Relaxed structures: GeSi3O8

In GeSi3O8, every Si atom was replaced by Ti, Sn or Hf. Each began in the structure of GeSi3O8, and the atoms and the lattice relaxed within its symmetry.

GeSi3O8 (R3m), unstable to distortion according to a learned potential, relaxed in AM05 (SIESTA):
{"group": "R3m", "cell": {"a": 5.379, "c": 26.45}, "sites": [["Ge", "3a", 0, 0, 0.6258], ["O", "3a", 0, 0, 0.1862], ["O", "3a", 0, 0, 0.6912], ["O", "9b", 0.0095, 0.5047, 0.9353], ["O", "9b", 0.1667, 0.3334, 0.772], ["Si", "3a", 0, 0, 0.1249], ["Si", "3a", 0, 0, 0.2476], ["Si", "3a", 0, 0, 0.7525]]}

GeTi3O8 (R3m), relaxed in PBEsol (VASP):
{"group": "R3m", "cell": {"a": 5.828, "c": 28.647}, "sites": [["Ge", "3a", 0, 0, 0.3756], ["O", "3a", 0, 0, 0.3148], ["O", "3a", 0, 0, 0.8109], ["O", "9b", 0.0065, 0.5032, 0.062], ["O", "9b", 0.1669, 0.3338, 0.8962], ["Ti", "3a", 0, 0, 0.252], ["Ti", "3a", 0, 0, 0.7481], ["Ti", "3a", 0, 0, 0.8741]]}

GeTi3O8 (R3m), relaxed in AM05 (SIESTA):
{"group": "R3m", "cell": {"a": 5.836, "c": 28.643}, "sites": [["Ge", "3a", 0, 0, 0.6245], ["O", "3a", 0, 0, 0.1888], ["O", "3a", 0, 0, 0.6857], ["O", "9b", 0.0006, 0.5003, 0.4373], ["O", "9b", 0.1691, 0.3381, 0.2711], ["Ti", "3a", 0, 0, 0.1257], ["Ti", "3a", 0, 0, 0.2516], ["Ti", "3a", 0, 0, 0.7484]]}

GeSn3O8 (R3m), unstable to distortion according to a learned potential, relaxed in PBEsol (VASP):
{"group": "R3m", "cell": {"a": 6.072, "c": 30.01}, "sites": [["Ge", "3a", 0, 0, 0.6245], ["O", "3a", 0, 0, 0.1909], ["O", "3a", 0, 0, 0.682], ["O", "9b", 0.1674, 0.3348, 0.7691], ["O", "9b", 0.1764, 0.3528, 0.2725], ["Sn", "3a", 0, 0, 0.1273], ["Sn", "3a", 0, 0, 0.2547], ["Sn", "3a", 0, 0, 0.7457]]}

GeSn3O8 (R3m), unstable to distortion according to a learned potential, relaxed in AM05 (SIESTA):
{"group": "R3m", "cell": {"a": 6.15, "c": 29.981}, "sites": [["Ge", "3a", 0, 0, 0.3731], ["O", "3a", 0, 0, 0.3155], ["O", "3a", 0, 0, 0.8062], ["O", "9b", 0.0162, 0.5081, 0.5682], ["O", "9b", 0.0283, 0.5142, 0.0631], ["Sn", "3a", 0, 0, 0.2502], ["Sn", "3a", 0, 0, 0.741], ["Sn", "3a", 0, 0, 0.8701]]}

GeHf3O8 (R3m), relaxed in PBEsol (VASP) (doubtful):
{"group": "R3m", "cell": {"a": 6.113, "c": 30.372}, "sites": [["Ge", "3a", 0, 0, 0.3762], ["Hf", "3a", 0, 0, 0.2552], ["Hf", "3a", 0, 0, 0.7453], ["Hf", "3a", 0, 0, 0.8726], ["O", "3a", 0, 0, 0.3188], ["O", "3a", 0, 0, 0.8085], ["O", "9b", 0.0187, 0.5093, 0.0608], ["O", "9b", 0.1669, 0.3338, 0.897]]}

GeHf3O8 (R3m), relaxed in AM05 (SIESTA):
{"group": "R3m", "cell": {"a": 6.128, "c": 30.368}, "sites": [["Ge", "3a", 0, 0, 0.3762], ["Hf", "3a", 0, 0, 0.2548], ["Hf", "3a", 0, 0, 0.7456], ["Hf", "3a", 0, 0, 0.8728], ["O", "3a", 0, 0, 0.3184], ["O", "3a", 0, 0, 0.8087], ["O", "9b", 0.0171, 0.5085, 0.061], ["O", "9b", 0.1669, 0.3339, 0.8969]]}
